Relaxed structures: HfAg

Shear strain was applied to HfAg between [100] and [001]. The strain is the decrease of the right angle between them, in hundredths of a radian. Only the atoms relaxed in the strained cells.

HfAg (P4/nmm), relaxed in r2SCAN (VASP):
{"group": "P4/nmm", "origin": 2, "cell": {"a": 3.415, "c": 6.593}, "sites": [["Ag", "2c", 0.25, 0.25, 0.3847], ["Hf", "2c", 0.25, 0.25, 0.8591]]}

HfAg (P4/nmm), relaxed in rMS-RPBEl (VASP):
{"group": "P4/nmm", "origin": 2, "cell": {"a": 3.414, "c": 6.591}, "sites": [["Ag", "2c", 0.25, 0.25, 0.3845], ["Hf", "2c", 0.25, 0.25, 0.859]]}

HfAg (P4/nmm), relaxed in rSCAN (VASP):
{"group": "P4/nmm", "origin": 2, "cell": {"a": 3.411, "c": 6.598}, "sites": [["Ag", "2c", 0.25, 0.25, 0.3849], ["Hf", "2c", 0.25, 0.25, 0.8593]]}

HfAg (P4/nmm), relaxed in BLYP (SIESTA):
{"group": "P4/nmm", "origin": 2, "cell": {"a": 3.453, "c": 6.828}, "sites": [["Ag", "2c", 0.25, 0.25, 0.3828], ["Hf", "2c", 0.25, 0.25, 0.8629]]}

HfAg (P4/nmm), +0.75% shear strain between [100] and [001], relaxed in r2SCAN (VASP):
{"group": "P2_1/m", "cell": {"a": 3.415, "b": 3.415, "c": 6.593, "beta": 90.43}, "sites": [["Ag", "2e", 0.2505, 0.75, 0.3847], ["Hf", "2e", 0.2491, 0.75, 0.8591]]}

HfAg (P4/nmm), +0.75% shear strain between [100] and [001], relaxed in PBEsol (VASP):
{"group": "P2_1/m", "cell": {"a": 3.391, "b": 3.391, "c": 6.519, "beta": 90.43}, "sites": [["Ag", "2e", 0.2505, 0.75, 0.3851], ["Hf", "2e", 0.2492, 0.75, 0.8584]]}

HfAg (P4/nmm), +0.75% shear strain between [100] and [001], relaxed in BLYP (SIESTA):
{"group": "P2_1/m", "cell": {"a": 3.453, "b": 3.453, "c": 6.828, "beta": 90.43}, "sites": [["Ag", "2e", 0.2504, 0.75, 0.3827], ["Hf", "2e", 0.249, 0.75, 0.8629]]}

HfAg (P4/nmm), +1.5% shear strain between [100] and [001], relaxed in r2SCAN (VASP):
{"group": "P2_1/m", "cell": {"a": 3.415, "b": 3.415, "c": 6.593, "beta": 90.86}, "sites": [["Ag", "2e", 0.251, 0.75, 0.3847], ["Hf", "2e", 0.2482, 0.75, 0.8591]]}

HfAg (P4/nmm), +1.5% shear strain between [100] and [001], relaxed in PBEsol (VASP):
{"group": "P2_1/m", "cell": {"a": 3.391, "b": 3.391, "c": 6.519, "beta": 90.86}, "sites": [["Ag", "2e", 0.2509, 0.75, 0.385], ["Hf", "2e", 0.2484, 0.75, 0.8584]]}

HfAg (P4/nmm), +1.5% shear strain between [100] and [001], relaxed in BLYP (SIESTA):
{"group": "P2_1/m", "cell": {"a": 3.454, "b": 3.453, "c": 6.828, "beta": 90.86}, "sites": [["Ag", "2e", 0.2511, 0.75, 0.3828], ["Hf", "2e", 0.2482, 0.75, 0.8629]]}

HfAg (P4/nmm), +2.25% shear strain between [100] and [001], relaxed in r2SCAN (VASP):
{"group": "P2_1/m", "cell": {"a": 3.415, "b": 3.415, "c": 6.593, "beta": 91.29}, "sites": [["Ag", "2e", 0.2515, 0.75, 0.3846], ["Hf", "2e", 0.2473, 0.75, 0.8591]]}

HfAg (P4/nmm), +2.25% shear strain between [100] and [001], relaxed in PBEsol (VASP):
{"group": "P2_1/m", "cell": {"a": 3.391, "b": 3.391, "c": 6.519, "beta": 91.29}, "sites": [["Ag", "2e", 0.2514, 0.75, 0.385], ["Hf", "2e", 0.2476, 0.75, 0.8584]]}

HfAg (P4/nmm), +2.25% shear strain between [100] and [001], relaxed in rMS-RPBEl (VASP):
{"group": "P2_1/m", "cell": {"a": 3.415, "b": 3.414, "c": 6.591, "beta": 91.29}, "sites": [["Ag", "2e", 0.2515, 0.75, 0.3845], ["Hf", "2e", 0.2475, 0.75, 0.8589]]}

HfAg (P4/nmm), +2.25% shear strain between [100] and [001], relaxed in rSCAN (VASP):
{"group": "P2_1/m", "cell": {"a": 3.411, "b": 3.411, "c": 6.599, "beta": 91.29}, "sites": [["Ag", "2e", 0.2514, 0.75, 0.3848], ["Hf", "2e", 0.2473, 0.75, 0.8592]]}

HfAg (P4/nmm), +2.25% shear strain between [100] and [001], relaxed in BLYP (SIESTA):
{"group": "P2_1/m", "cell": {"a": 3.454, "b": 3.453, "c": 6.828, "beta": 91.29}, "sites": [["Ag", "2e", 0.2517, 0.75, 0.3828], ["Hf", "2e", 0.2475, 0.75, 0.8629]]}
